Relaxed structures: TaC

One point defect at a time was put into TaC: C vacancy; Ta vacancy; O interstitial. The perfect cell has 32 atoms. Its lattice was held, and the atoms relaxed.

A neutral O interstitial in TaC (Fm-3m), 32-atom cell, relaxed in PBEsol:
{"group": "R3m", "cell": {"a": 12.557, "c": 7.69}, "sites": [["C", "3a", 0, 0, 0.9536], ["C", "9b", 0.0842, 0.1684, 0.6627], ["C", "9b", 0.1669, 0.3339, 0.3301], ["C", "9b", 0.1691, 0.0846, 0.3362], ["C", "18c", 0.0007, 0.2495, 0.9958], ["O", "3a", 0, 0, 0.1298], ["Ta", "3a", 0, 0, 0.495], ["Ta", "9b", 0.0919, 0.1837, 0.1683], ["Ta", "9b", 0.1686, 0.3372, 0.8323], ["Ta", "9b", 0.17, 0.085, 0.817], ["Ta", "18c", 0.002, 0.2517, 0.5011]]}
